Relaxed structures: Sn4S5Se3

In Sn4S5Se3, one Sn atom in 8 (next to 3 S and 3 Se) was replaced by Al, Nb or Bi. All runs used one cell of 24 atoms, in which the atoms and the lattice relaxed.

Al substituting for Sn (next to 3 S and 3 Se) in Sn4S5Se3 (R3m), 1 in 8, spin-polarized, relaxed in r2SCAN (VASP):
{"group": "R3m", "cell": {"a": 7.433, "c": 36.824}, "sites": [["Al", "3a", 0, 0, 0.1932], ["S", "3a", 0, 0, 0.0654], ["S", "3a", 0, 0, 0.3086], ["S", "3a", 0, 0, 0.5638], ["S", "3a", 0, 0, 0.8102], ["S", "9b", 0.1722, 0.3443, 0.3967], ["S", "9b", 0.1762, 0.3524, 0.8941], ["Se", "9b", 0.0055, 0.5028, 0.8151], ["Se", "9b", 0.1709, 0.3419, 0.6453], ["Sn", "3a", 0, 0, 0.6879], ["Sn", "9b", 0.0037, 0.5019, 0.4374], ["Sn", "9b", 0.0056, 0.5028, 0.9351]]}

Al substituting for Sn (next to 3 S and 3 Se) in Sn4S5Se3 (R3m), 1 in 8, spin-polarized, relaxed in PBEsol (VASP):
{"group": "R3m", "cell": {"a": 7.362, "c": 36.46}, "sites": [["Al", "3a", 0, 0, 0.192], ["S", "3a", 0, 0, 0.0647], ["S", "3a", 0, 0, 0.3094], ["S", "3a", 0, 0, 0.5627], ["S", "3a", 0, 0, 0.8113], ["S", "9b", 0.1703, 0.3406, 0.3966], ["S", "9b", 0.1743, 0.3486, 0.8934], ["Se", "9b", 0.1673, 0.3346, 0.1491], ["Se", "9b", 0.1735, 0.3469, 0.6455], ["Sn", "3a", 0, 0, 0.6882], ["Sn", "9b", 0.003, 0.5015, 0.4378], ["Sn", "9b", 0.006, 0.503, 0.9348]]}

Nb substituting for Sn (next to 3 S and 3 Se) in Sn4S5Se3 (R3m), 1 in 8, spin-polarized, relaxed in r2SCAN (VASP):
{"group": "R3m", "cell": {"a": 7.496, "c": 36.869}, "sites": [["Nb", "3a", 0, 0, 0.189], ["S", "3a", 0, 0, 0.0658], ["S", "3a", 0, 0, 0.3083], ["S", "3a", 0, 0, 0.5643], ["S", "3a", 0, 0, 0.81], ["S", "9b", 0.1733, 0.3466, 0.3964], ["S", "9b", 0.1766, 0.3533, 0.8944], ["Se", "9b", 0, 0.5, 0.8142], ["Se", "9b", 0.1705, 0.3409, 0.6458], ["Sn", "3a", 0, 0, 0.6885], ["Sn", "9b", 0.0012, 0.5006, 0.9364], ["Sn", "9b", 0.0042, 0.5021, 0.4374]]}

Nb substituting for Sn (next to 3 S and 3 Se) in Sn4S5Se3 (R3m), 1 in 8, spin-polarized, relaxed in PBEsol (VASP):
{"group": "R3m", "cell": {"a": 7.436, "c": 36.436}, "sites": [["Nb", "3a", 0, 0, 0.1894], ["S", "3a", 0, 0, 0.0652], ["S", "3a", 0, 0, 0.3088], ["S", "3a", 0, 0, 0.5627], ["S", "3a", 0, 0, 0.8113], ["S", "9b", 0.1714, 0.3427, 0.3962], ["S", "9b", 0.1752, 0.3504, 0.8934], ["Se", "9b", 0.1683, 0.3365, 0.1485], ["Se", "9b", 0.1733, 0.3465, 0.6462], ["Sn", "3a", 0, 0, 0.6885], ["Sn", "9b", 0.0002, 0.5001, 0.9363], ["Sn", "9b", 0.0047, 0.5023, 0.4375]]}

Bi substituting for Sn (next to 3 S and 3 Se) in Sn4S5Se3 (R3m), 1 in 8, relaxed in r2SCAN (VASP):
{"group": "R3m", "cell": {"a": 7.498, "c": 37.782}, "sites": [["Bi", "3a", 0, 0, 0.188], ["S", "3a", 0, 0, 0.0649], ["S", "3a", 0, 0, 0.3098], ["S", "3a", 0, 0, 0.5673], ["S", "3a", 0, 0, 0.8072], ["S", "9b", 0.1685, 0.337, 0.8997], ["S", "9b", 0.1736, 0.3473, 0.3957], ["Se", "9b", 0.17, 0.34, 0.6466], ["Se", "9b", 0.1761, 0.3522, 0.1425], ["Sn", "3a", 0, 0, 0.6881], ["Sn", "9b", 0.0036, 0.5018, 0.9383], ["Sn", "9b", 0.0041, 0.5021, 0.4354]]}

Bi substituting for Sn (next to 3 S and 3 Se) in Sn4S5Se3 (R3m), 1 in 8, relaxed in PBEsol (VASP):
{"group": "R3m", "cell": {"a": 7.432, "c": 37.398}, "sites": [["Bi", "3a", 0, 0, 0.1878], ["S", "3a", 0, 0, 0.0644], ["S", "3a", 0, 0, 0.3103], ["S", "3a", 0, 0, 0.5664], ["S", "3a", 0, 0, 0.8082], ["S", "9b", 0.1667, 0.3335, 0.8993], ["S", "9b", 0.1718, 0.3436, 0.3956], ["Se", "9b", 0.1726, 0.3452, 0.6467], ["Se", "9b", 0.1792, 0.3584, 0.143], ["Sn", "3a", 0, 0, 0.6881], ["Sn", "9b", 0.0036, 0.5018, 0.9381], ["Sn", "9b", 0.0044, 0.5022, 0.4356]]}
